Computed properties of Y6MoO12 (R-3)

Y6MoO12 was modelled from Y6WO12 (R-3) by replacing W by Mo.

Method
Structure relaxed by PBE in the program Quantum ESPRESSO. Also run on that structure: the hybrid HSE06@PBE (GPAW). Relaxed separately: the machine-learned potential MACE-MPA-0.

Computing times, on virtual CPUs of a shared server
Method | k-points | One run
PBE (Quantum ESPRESSO) | 4×4×4 | 4.2 min on 8 CPUs
r2SCAN (VASP) | 4×4×4 | not given
HSE06@PBE (GPAW) | 2×2×2 | not given
MACE-MPA-0 | n/a | 1 s on 1 CPU
One run is the wall time to compute the 19-atom cell from scratch, at fixed geometry with those k-points, plus any analysis of its bands, orbitals and charges, which differs between methods.

The HSE06@PBE k-mesh misses a band edge, which was reached by a step of 0.17 eV along the PBE bands.

Structure
The crystal is trigonal (R-3). Its primitive cell in fractional coordinates:
a, b, c = 6.463, 6.463, 6.463 Å; α, β, γ = 98.59°, 98.59°, 98.59°
O 0.4317 0.5918 0.177
O 0.177 0.4317 0.5918
O 0.5918 0.177 0.4317
O 0.5683 0.4082 0.823
O 0.823 0.5683 0.4082
O 0.4082 0.823 0.5683
O 0.0336 0.7053 0.9235
O 0.2947 0.0765 0.9664
O 0.0765 0.9664 0.2947
O 0.9664 0.2947 0.0765
O 0.7053 0.9235 0.0336
O 0.9235 0.0336 0.7053
Y 0.1436 0.6111 0.3151
Y 0.6849 0.8564 0.3889
Y 0.3889 0.6849 0.8564
Y 0.8564 0.3889 0.6849
Y 0.3151 0.1436 0.6111
Y 0.6111 0.3151 0.1436
Mo 0 0 0

Properties
Property | Method and value
Band gap (eV) | PBE gives 2.34, HSE06@PBE gives 4.16
Formation energy (eV/atom) | PBE gives −3.270
Volume per atom (Å³) | PBE gives 13.67, MACE-MPA-0 gives 13.95
Bulk modulus (GPa) | MACE-MPA-0 gives 136

In PBE the gap is indirect; the valence edge is mainly O p; the conduction edge is mainly Mo d and O p.

Stability
At 0 K, MACE-MPA-0 finds no imaginary vibration at the zone centre.